La2Ag17 (R-3m)

This crystal was derived from La2Zn17 (R-3m) by replacing Zn by Ag.

How was it computed?
The DFT code relaxed the cell in r2SCAN, with the DFT code's soft PAW datasets, plane waves to 500 eV, Gaussian smearing of 0.1 eV. A copy was also relaxed with PBEsol and the machine-learned potential PET-OMat-S.

Computing times, on virtual CPUs of a shared Intel Xeon (Granite Rapids) server
Method | k-points | One run
r2SCAN | 5×5×5 | 3.1 min on 2 CPUs
PBEsol | 5×5×5 | 4.2 min on 1 CPU
r2SCAN+SOC | 5×5×5 | 16 min on 8 CPUs
PET-OMat-S | n/a | under 1 s on 1 CPU
One run is the wall time to compute the 19-atom cell from scratch, at fixed geometry with those k-points, plus any analysis of its bands, orbitals and charges, which differs between methods.

The density of states is a broadened average over interpolated bands, and can be 20% or more from the value at the Fermi level itself.

Where are the atoms?
The crystal is trigonal (R-3m). Its primitive cell in extended XYZ format, in Å:
19
Lattice="4.7955 2.7687 4.7247 -4.7955 2.7687 4.7247 0 -5.5374 4.7247" pbc="T T T"
Ag 0 -2.742 7.303
Ag -2.375 1.371 7.303
Ag 0 0 1.412
Ag 0 0 12.762
Ag 0 -2.769 2.362
Ag 2.398 1.384 2.362
Ag -2.398 1.384 2.362
Ag 1.93 2.769 4.725
Ag -3.363 0.287 4.725
Ag 1.433 -3.056 4.725
Ag -1.93 2.769 4.725
Ag -1.433 -3.056 4.725
Ag 3.363 0.287 4.725
Ag 2.375 -1.371 6.871
Ag 0 2.742 6.871
Ag -2.375 -1.371 6.871
Ag 2.375 1.371 7.303
La 0 0 9.288
La 0 0 4.886

What does the calculation predict?
Formation energy (eV/atom): r2SCAN gives −0.099, PBEsol gives −0.092, PET-OMat-S gives −0.114
Volume per atom (Å³): r2SCAN gives 19.81, PBEsol gives 19.08, PET-OMat-S gives 20.36
Bulk modulus (GPa): PBEsol gives 100, PET-OMat-S gives 75
Density of states within 0.4 eV of E_F (states/eV per atom): r2SCAN gives 0.45, PBEsol gives 0.47

It has no band gap in r2SCAN.

What is known of its stability?
At 0 K, PBEsol finds no imaginary vibration at the zone centre.